KZn4P2As (P4/mmm)

This crystal was derived from RbMg4P2As (P4/mmm) by replacing Mg by Zn, then replacing Rb by K.

Method
The geometry is from HSE06 (our DFT code, 420 eV cutoff) under symmetry constraints. Values from r2SCAN (our DFT code), PBEsol+SOC (our DFT code) and the machine-learned potential MACE-MPA-0+D3(BJ) follow a separate relaxation.

Computing times, on virtual CPUs of a shared AMD EPYC server
Method | k-points | One run
HSE06 (our DFT code) | 6×6×3 | 53 s on 2 CPUs
r2SCAN (our DFT code) | 6×6×3 | 24 s on 1 CPU
PBEsol+SOC (our DFT code) | 6×6×3 | 28 s on 1 CPU
MVS (VASP) | 6×6×3 | not given
r2SCAN+rVV10 (VASP) | 6×6×3 | not given
DD-r2SCANH (our DFT code) | 4×4×2 | 53 s on 1 CPU
MACE-MPA-0+D3(BJ) | n/a | under 1 s on 1 CPU
One run is the wall time to compute the 8-atom cell from scratch, at fixed geometry with those k-points, plus any analysis of its bands, orbitals and charges, which differs between methods. One run of DD-r2SCANH (our DFT code) leaves out the run for its permittivity.

The formation energy's elemental references include orthorhombic P.

Properties
Property | HSE06 | r2SCAN | PBEsol+SOC | MACE-MPA-0+D3(BJ)
Band gap (eV) | 1.03 | 0.63 | 0.23 | n/a
Formation energy (eV/atom) | −0.369 | −0.378 | −0.261 | −0.241
Volume per atom (Å³) | 21.24 | 20.70 | 20.16 | 20.47
Bulk modulus (GPa) | n/a | n/a | 40 | 48
Harmonic-mean electron mass (m_e) | n/a | 0.227 | n/a | n/a
Harmonic-mean hole mass (m_e) | n/a | 0.57 | n/a | n/a
Shear modulus (GPa) | n/a | n/a | 18 | 16
Debye temperature from elasticity (K) | n/a | n/a | 244 | 235
Highest TO phonon at Γ (cm⁻¹) | 312 | 313 | 309 | 308

In HSE06 the gap is nearly direct.

Stability
At 0 K, HSE06 finds no imaginary vibration at the zone centre, though PBEsol in the program GPAW finds it unstable, with imaginary vibration at the zone centre (down to 35i cm⁻¹).

Structure
The crystal is tetragonal (P4/mmm). Its primitive cell in extended XYZ format, in Å:
8
Lattice="4.0925 0 0 0 0 -4.0925 0 10.1457 0" pbc="T T T"
Zn 0 3.402 -2.046
Zn 0 6.743 -2.046
Zn 2.046 3.402 0
Zn 2.046 6.743 0
P 2.046 2.116 -2.046
P 2.046 8.03 -2.046
As 0 5.073 0
K 0 0 0